Relaxed structures: AuCl

In AuCl, every Au atom was replaced by Cu, Ag, In or Hg. Each began in the structure of AuCl, and the atoms and the lattice relaxed within its symmetry.

AuCl (I41/amd), relaxed in PBEsol (GPAW) (doubtful):
{"group": "I4_1/amd", "origin": 2, "cell": {"a": 6.822, "c": 8.486}, "sites": [["Au", "8d", 0, 0, 0.5], ["Cl", "8e", 0, 0.25, 0.0661]]}

AgCl (I41/amd), unstable to distortion according to a learned potential, relaxed in PBEsol (GPAW) (doubtful):
{"group": "I4_1/amd", "origin": 2, "cell": {"a": 6.256, "c": 9.561}, "sites": [["Ag", "8c", 0, 0, 0], ["Cl", "8e", 0, 0.25, 0.183]]}

HgCl (I41/amd), unstable to distortion according to a learned potential, relaxed in PBEsol (GPAW) (doubtful):
{"group": "I4_1/amd", "origin": 2, "cell": {"a": 6.427, "c": 9.654}, "sites": [["Cl", "8e", 0, 0.25, 0.2193], ["Hg", "8c", 0, 0, 0]]}
